Relaxed structures: CsAs4F13

In CsAs4F13, one F atom in 26 (site 2 of 4) was replaced by O or S. All runs used one cell of 36 atoms, in which the atoms and the lattice relaxed.

O substituting for F (site 2 of 4) in CsAs4F13 (I-4), 1 in 26, spin-polarized, relaxed in PBEsol:
36
Lattice="0.1985 -0.0961 6.7463 -0.1306 10.0505 -0.1486 -9.5611 0.1282 -0.289" pbc="T T T"
As -7.755 4.962 -0.102
As -4.601 7.865 -0.109
As -1.797 5.145 0.016
F -3.332 1.216 0.147
F -5.659 9.256 0.214
F -4.13 3.534 0.748
F -5.648 6.728 0.825
F -7.221 3.931 1.218
F -9.524 5.165 1.226
F -2.405 6.099 1.372
F -8.62 7.803 1.448
F -8.129 0.813 1.998
F -1.097 2.453 1.966
F -5.752 1.626 2.255
F -1.678 9.05 2.57
F -4.117 8.344 2.669
As -6.687 0.283 2.909
As -9.383 7.092 2.861
Cs -4.758 5.093 3.231
As -0.082 3.006 3.284
F -7.996 6.114 3.335
As -3.142 9.455 3.64
F -1.245 4.18 3.902
F -8.805 8.45 3.877
F -4.64 0.264 4.295
F -7.221 1.148 4.337
F -0.688 1.734 4.356
F -3.659 2.809 5.048
O -2.777 8.712 5.078
F -5.277 7.358 5.169
F -6.169 4.192 5.652
F -2.982 5.638 5.764
F -8.62 3.678 5.866
F -0.574 6.324 6.094
As -4.493 2.135 6.434
Cs -0.315 9.882 6.586

S substituting for F (site 2 of 4) in CsAs4F13 (I-4), 1 in 26, spin-polarized, relaxed in PBEsol:
36
Lattice="0.174 0.0219 6.4853 -0.4139 10.1039 0.0368 -10.0826 0.4051 -0.2568" pbc="T T T"
As -8.208 5.203 0.014
As -1.926 4.983 0.083
Cs -0.43 9.838 0.071
F -3.865 1.371 0.322
F -5.692 7.307 0.54
F -7.056 9.539 0.452
F -4.453 3.77 0.837
F -7.497 4.277 1.334
F -2.456 6.044 1.387
F -9.952 5.282 1.51
F -9.266 7.883 1.495
F -1.034 2.38 1.911
F -8.436 1.083 2.031
F -4.802 9.278 2.394
F -2.242 9.455 2.421
F -6.04 1.78 2.51
As -9.995 7.15 2.92
As -7.095 0.476 3.046
Cs -5.102 5.731 3.12
As -0.031 2.919 3.246
As -3.594 10.138 3.386
F -8.524 6.379 3.5
F -9.607 8.66 3.846
F -1.232 4.01 3.943
F -0.642 1.579 4.266
F -7.74 1.364 4.423
F -5.243 0.364 4.772
F -4.195 3.027 4.884
F -6.472 8.059 4.851
S -3.296 8.508 4.915
F -6.661 4.678 5.445
F -3.008 5.588 5.488
F -9.035 3.925 5.851
F -0.592 6.178 5.923
As -5.479 8.855 6.054
As -4.991 2.486 6.345
